Ni4OF6 (P63mc)

The starting structure is that of Hg4OF6 (P63mc), with Hg replaced by Ni.

Method
VASP relaxed the atoms and the lattice in PBE+U, with PBE PAW potentials (O, F, Ni_pv), a 520 eV cutoff, Gaussian smearing of 0.05 eV, U = 6.2 eV on Ni d and 4×4×4 k-points along the computed cell's own vectors. r2SCAN was run once at that geometry, with no U, from the same starting spins. The spins are collinear and spin–orbit coupling is left out, so no moment has an orbital part. An atom's moment is the part within a sphere round it, so the atoms' moments needn't add up to the cell's. In a test, such moments on V to Ni lay typically 0.2 to 0.4 μB from measured ordered moments. In a test, a search of spin orders like the one below ended with antiparallel spins for three in four known antiferromagnets, and with parallel ones for seven in eight ferromagnets.

Computing times, on virtual CPUs of a shared server
Method | k-points | Work | Runs | Total CPU time
PBE+U (VASP) | 4×4×4 | 1 cell of 22 atoms, relaxed | 9 | 8.6 h
r2SCAN (VASP) | 4×4×4 | 1 cell of 22 atoms, fixed geometry | 1 | 2 h
A total includes any relaxation, mostly from another method's geometry, and further runs for band edges, spin states, other properties or references, whose cells and meshes can differ.

A machine-learned potential finds that the relaxed structure, once disturbed, distorts and gains about 106 meV per atom or more. The PBE+U formation energy is against the pure elements, each relaxed by the same method but with no U on Ni. It includes the fitted corrections of Wang et al. (2021) that the Materials Project uses: −0.687 eV for each O, −0.462 eV for each F and −2.541 eV for each Ni. In a test on known compounds, such values lay typically 0.05 eV per atom from measured enthalpies, and over 0.18 in one case of ten. It doesn't show whether the crystal is stable against other compounds.

Results
Net spin moment of the 22-atom cell: PBE+U gives 0.00 μB, r2SCAN gives 0.00 μB
Formation energy: PBE+U gives −1.877 eV/atom
Volume: PBE+U gives 10.69 Å³ per atom

In PBE+U the state given has antiparallel spins that cancel, and a gap at the computed k-points. Its spins started with sizes of 3 μB on Ni. The crystal was first relaxed from a start with parallel spins, and two other patterns of signs were then tried at that geometry. The lower lay 9 meV per atom of Ni below the first state, so it was relaxed in its turn and is the one given. The first had parallel spins, with a net moment of 16.00 μB for this cell. So small a difference leaves the true order open. The relaxation kept the symmetry of the atoms and their starting spins. Any distortions of under 0.02 Å were then averaged out.

Structure
The crystal is hexagonal (P63mc). Its 22-atom cell in JSON:
{"lattice_angstrom": [[7.1228, 0.0, 0.0], [-3.5614, 6.1685, 0.0], [0.0, 0.0, 5.354]], "species": ["O", "O", "F", "F", "F", "F", "F", "F", "F", "F", "F", "F", "F", "F", "Ni", "Ni", "Ni", "Ni", "Ni", "Ni", "Ni", "Ni"], "fractional": [[0.3333, 0.6667, 0.6365], [0.6667, 0.3333, 0.1365], [0.4567, 0.5433, 0.2207], [0.5433, 0.4567, 0.7207], [0.5433, 0.0865, 0.7207], [0.0865, 0.5433, 0.2207], [0.8747, 0.1253, 0.3817], [0.7495, 0.8747, 0.8817], [0.9135, 0.4567, 0.7207], [0.4567, 0.9135, 0.2207], [0.1253, 0.8747, 0.8817], [0.2505, 0.1253, 0.3817], [0.8747, 0.7495, 0.3817], [0.1253, 0.2505, 0.8817], [0.8184, 0.1816, 0.0117], [0.6368, 0.8184, 0.5117], [0.1816, 0.3632, 0.5117], [0.8184, 0.6368, 0.0117], [0.3632, 0.1816, 0.0117], [0.1816, 0.8184, 0.5117], [0.6667, 0.3333, 0.4922], [0.3333, 0.6667, 0.9922]]}

Spin moments in μB, in the same order of atoms:
PBE+U: 0.01 0.01 −0.03 −0.03 −0.01 −0.03 0.02 0.02 −0.03 −0.01 0.02 0.02 0.01 0.01 1.85 1.85 −1.85 −1.85 1.85 1.85 −1.84 −1.84
r2SCAN: 0.02 0.02 −0.05 −0.05 −0.02 −0.05 0.03 0.03 −0.05 −0.02 0.03 0.03 0.01 0.01 1.76 1.76 −1.75 −1.75 1.76 1.76 −1.74 −1.74